Crystal record: MgSnGe2N4 (Pc)

MgSnGe2N4 was derived from MgZnGe2N4 (Pc; itself made from MgGeN2 by substitution) by replacing Zn by Sn.

VASP relaxed the cell in PBEsol, with PBE PAW potentials (N, Mg, Ge_d, Sn_d), a 520 eV cutoff, Gaussian smearing of 0.02 eV. That geometry also served for the hybrid HSE06@PBE (GPAW). A copy was also relaxed with the machine-learned potential PET-OMAD-S.

Computing times, on virtual CPUs of a shared server
Method | k-points | One run
PBEsol (VASP) | 6×4×4 | not given
SCAN (VASP) | 6×4×4 | not given
HSE06@PBE (GPAW) | 3×3×2 | 3.4 min on 4 CPUs
PET-OMAD-S | n/a | under 1 s on 1 CPU
One run is the wall time to compute the 16-atom cell from scratch, at fixed geometry with those k-points, plus any analysis of its bands, orbitals and charges, which differs between methods.

The HSE06@PBE k-mesh misses a band edge, which was reached by a step of 0.18 eV along the PBEsol bands.

The crystal is monoclinic (Pc). Its primitive cell in fractional coordinates:
a, b, c = 5.534, 5.586, 8.748 Å; α, β, γ = 90°, 128.59°, 90°
N 0.6816 0.1469 0.1415
N 0.7195 0.3553 0.8385
N 0.6816 0.8531 0.6415
N 0.7195 0.6447 0.3385
N 0.9352 0.2467 0.5991
N 0.2584 0.6644 0.921
N 0.9352 0.7533 0.0991
N 0.2584 0.3356 0.421
Mg 0.3742 0.3366 0.8729
Mg 0.3742 0.6634 0.3729
Sn 0.0871 0.1569 0.1299
Sn 0.0871 0.8431 0.6299
Ge 0.878 0.6654 0.8739
Ge 0.6261 0.8102 0.1233
Ge 0.878 0.3346 0.3739
Ge 0.6261 0.1898 0.6233

Property | PBEsol | HSE06@PBE | PET-OMAD-S
Band gap (eV) | 1.55 | 2.43 | n/a
Formation energy (eV/atom) | −0.261 | n/a | −0.252
Volume per atom (Å³) | 13.21 | n/a | 13.18
Bulk modulus (GPa) | n/a | n/a | 125

In PBEsol the gap is indirect; the valence edge is mainly N p. In GPAW, PBEsol gives a formation energy of −0.215 eV/atom.

At 0 K, PET-OMAD-S finds no imaginary vibration in a supercell of 64 atoms.